Relaxed structures: Ru2Co3Al5

Films of Ru2Co3Al5 were cut with (110) or (101) faces. Each has the bulk's composition, and bare surfaces. Indices refer to the conventional cell of the ordered crystal (P4/mmm). On the cubic axes of the simpler crystal in which Co and Ru aren't told apart, (110) is of the type {110} and (101) is of the type {510}. The in-plane lattice was held at the bulk's, and all atoms relaxed.

Ru2Co3Al5 (P4/mmm), relaxed in r2SCAN+rVV10:
{"group": "P4/mmm", "cell": {"a": 2.89, "c": 14.444}, "sites": [["Al", "1b", 0, 0, 0.5], ["Al", "2g", 0, 0, 0.0974], ["Al", "2g", 0, 0, 0.3057], ["Co", "1c", 0.5, 0.5, 0], ["Co", "2h", 0.5, 0.5, 0.4045], ["Ru", "2h", 0.5, 0.5, 0.2019]]}

The (110) surface of Ru2Co3Al5 (P4/mmm), 8.2 Å film, relaxed in r2SCAN:
40
Lattice="14.4692 0 0 0 4.0959 0 0 0 19.1327" pbc="T T F"
Ru 2.923 0 6.418
Ru 11.546 0 6.418
Al 1.405 2.048 6.477
Al 4.443 2.048 6.469
Al 7.235 2.048 6.537
Al 10.026 2.048 6.469
Al 13.064 2.048 6.477
Co 0 0 6.599
Co 5.858 0 6.638
Co 8.612 0 6.638
Al 1.437 0 8.524
Al 4.383 0 8.524
Al 10.086 0 8.524
Al 13.032 0 8.524
Ru 2.915 2.048 8.535
Ru 11.554 2.048 8.535
Al 7.235 0 8.575
Co 0 2.048 8.572
Co 5.834 2.048 8.581
Co 8.636 2.048 8.581
Co 0 0 10.561
Ru 2.915 0 10.598
Co 5.834 0 10.552
Co 8.636 0 10.552
Ru 11.554 0 10.598
Al 1.437 2.048 10.609
Al 4.383 2.048 10.608
Al 7.235 2.048 10.557
Al 10.086 2.048 10.608
Al 13.032 2.048 10.609
Co 0 2.048 12.534
Co 5.858 2.048 12.495
Co 8.612 2.048 12.495
Al 7.235 0 12.595
Al 1.405 0 12.655
Al 4.443 0 12.663
Al 10.026 0 12.663
Al 13.064 0 12.655
Ru 2.923 2.048 12.715
Ru 11.546 2.048 12.715

The (110) surface of Ru2Co3Al5 (P4/mmm), 8.2 Å film, relaxed in PBEsol:
40
Lattice="14.4635 0 0 0 4.0887 0 0 0 19.1327" pbc="T T F"
Ru 2.922 0 6.472
Ru 11.542 0 6.472
Al 1.397 2.044 6.452
Al 4.452 2.044 6.451
Al 7.232 2.044 6.496
Al 10.011 2.044 6.451
Al 13.067 2.044 6.452
Co 0 0 6.61
Co 5.858 0 6.644
Co 8.606 0 6.644
Al 1.419 0 8.546
Al 4.406 0 8.548
Al 10.057 0 8.548
Al 13.045 0 8.546
Ru 2.913 2.044 8.532
Ru 11.551 2.044 8.532
Al 7.232 0 8.586
Co 0 2.044 8.56
Co 5.836 2.044 8.567
Co 8.627 2.044 8.567
Al 7.232 2.044 10.547
Co 0 0 10.573
Ru 2.913 0 10.6
Co 5.836 0 10.566
Co 8.627 0 10.566
Ru 11.551 0 10.6
Al 1.419 2.044 10.586
Al 4.406 2.044 10.584
Al 10.057 2.044 10.584
Al 13.045 2.044 10.586
Co 0 2.044 12.523
Co 5.858 2.044 12.488
Co 8.606 2.044 12.488
Al 7.232 0 12.637
Al 1.397 0 12.681
Al 4.452 0 12.682
Al 10.011 0 12.682
Al 13.067 0 12.681
Ru 2.922 2.044 12.661
Ru 11.542 2.044 12.661

The (110) surface of Ru2Co3Al5 (P4/mmm), 8.2 Å film, relaxed in r2SCAN+rVV10:
40
Lattice="14.4449 0 0 0 4.0869 0 0 0 19.1327" pbc="T T F"
Ru 2.918 0 6.427
Ru 11.527 0 6.427
Al 1.401 2.043 6.476
Al 4.438 2.043 6.469
Al 7.222 2.043 6.532
Al 10.007 2.043 6.469
Al 13.044 2.043 6.476
Co 0 0 6.605
Co 5.849 0 6.643
Co 8.596 0 6.643
Al 1.432 0 8.529
Al 4.38 0 8.529
Al 10.065 0 8.529
Al 13.013 0 8.529
Ru 2.91 2.043 8.536
Ru 11.535 2.043 8.536
Al 7.222 0 8.578
Co 0 2.043 8.573
Co 5.825 2.043 8.581
Co 8.62 2.043 8.581
Co 0 0 10.56
Ru 2.91 0 10.597
Co 5.825 0 10.551
Co 8.62 0 10.551
Ru 11.535 0 10.597
Al 1.432 2.043 10.604
Al 4.38 2.043 10.604
Al 7.222 2.043 10.555
Al 10.065 2.043 10.604
Al 13.013 2.043 10.604
Co 0 2.043 12.527
Co 5.849 2.043 12.49
Co 8.596 2.043 12.49
Al 7.222 0 12.6
Al 1.401 0 12.657
Al 4.438 0 12.664
Al 10.007 0 12.664
Al 13.044 0 12.657
Ru 2.918 2.043 12.705
Ru 11.527 2.043 12.705

The (101) surface of Ru2Co3Al5 (P4/mmm), 11.3 Å film, relaxed in r2SCAN:
40
Lattice="14.7562 0 0 0 2.8962 0 0 0 23.7987" pbc="T T F"
Al 1.126 0 6.611
Co 8.816 1.448 6.769
Ru 11.76 1.448 7.088
Al 4.339 0 7.215
Al 7.173 0 7.671
Co 14.348 1.448 7.68
Ru 2.568 1.448 8.032
Al 9.975 0 8.222
Al 12.779 0 8.847
Co 5.474 1.448 8.766
Al 0.796 0 9.302
Co 8.191 1.448 9.383
Al 3.735 0 9.881
Ru 11.045 1.448 9.952
Al 6.543 0 10.495
Co 13.907 1.448 10.505
Ru 2.006 1.448 10.994
Al 9.298 0 11.078
Al 12.235 0 11.649
Co 4.878 1.448 11.599
Al 0.254 0 12.15
Co 7.611 1.448 12.2
Al 3.191 0 12.721
Ru 10.483 1.448 12.804
Al 5.946 0 13.304
Co 13.338 1.448 13.294
Ru 1.444 1.448 13.847
Al 8.754 0 13.917
Co 4.298 1.448 14.416
Al 11.693 0 14.497
Al 14.466 0 14.952
Co 7.015 1.448 15.032
Al 2.514 0 15.577
Ru 9.921 1.448 15.767
Al 5.315 0 16.128
Co 12.897 1.448 16.119
Al 8.15 0 16.583
Ru 0.729 1.448 16.71
Co 3.673 1.448 17.03
Al 11.363 0 17.187

The (101) surface of Ru2Co3Al5 (P4/mmm), 11.3 Å film, relaxed in PBEsol:
40
Lattice="14.7497 0 0 0 2.8912 0 0 0 23.7987" pbc="T T F"
Al 1.111 0 6.607
Co 8.862 1.446 6.77
Ru 11.729 1.446 7.117
Al 4.34 0 7.208
Al 7.187 0 7.664
Co 14.311 1.446 7.658
Ru 2.558 1.446 8.034
Al 9.956 0 8.261
Co 5.481 1.446 8.757
Al 12.772 0 8.862
Al 0.78 0 9.294
Co 8.182 1.446 9.393
Al 3.741 0 9.876
Ru 11.039 1.446 9.975
Al 6.54 0 10.495
Co 13.897 1.446 10.503
Ru 2.004 1.446 10.983
Al 9.283 0 11.091
Co 4.878 1.446 11.59
Al 12.237 0 11.663
Al 0.246 0 12.136
Co 7.605 1.446 12.209
Al 3.2 0 12.708
Ru 10.479 1.446 12.816
Al 5.943 0 13.303
Co 13.336 1.446 13.296
Ru 1.444 1.446 13.823
Al 8.742 0 13.923
Co 4.301 1.446 14.406
Al 11.703 0 14.504
Al 14.461 0 14.937
Co 7.003 1.446 15.042
Al 2.527 0 15.538
Ru 9.925 1.446 15.764
Al 5.296 0 16.134
Co 12.922 1.446 16.141
Al 8.144 0 16.591
Ru 0.754 1.446 16.682
Co 3.621 1.446 17.029
Al 11.373 0 17.192

The (101) surface of Ru2Co3Al5 (P4/mmm), 11.3 Å film, relaxed in r2SCAN+rVV10:
40
Lattice="14.7311 0 0 0 2.8899 0 0 0 23.7987" pbc="T T F"
Al 1.121 0 6.613
Co 8.813 1.445 6.772
Ru 11.733 1.445 7.095
Al 4.333 0 7.217
Al 7.164 0 7.673
Co 14.319 1.445 7.687
Ru 2.561 1.445 8.039
Al 9.954 0 8.237
Co 5.466 1.445 8.771
Al 12.756 0 8.854
Al 0.792 0 9.305
Co 8.176 1.445 9.389
Al 3.731 0 9.883
Ru 11.026 1.445 9.959
Al 6.531 0 10.497
Co 13.882 1.445 10.507
Ru 2.003 1.445 10.994
Al 9.28 0 11.081
Co 4.87 1.445 11.598
Al 12.216 0 11.652
Al 0.252 0 12.147
Co 7.598 1.445 12.201
Al 3.188 0 12.717
Ru 10.465 1.445 12.805
Al 5.936 0 13.301
Co 13.316 1.445 13.292
Ru 1.441 1.445 13.839
Al 8.737 0 13.916
Co 4.291 1.445 14.41
Al 11.675 0 14.494
Al 14.443 0 14.945
Co 7.002 1.445 15.028
Al 2.514 0 15.562
Ru 9.906 1.445 15.76
Al 5.304 0 16.125
Co 12.879 1.445 16.112
Al 8.135 0 16.582
Ru 0.735 1.445 16.704
Co 3.655 1.445 17.026
Al 11.347 0 17.186
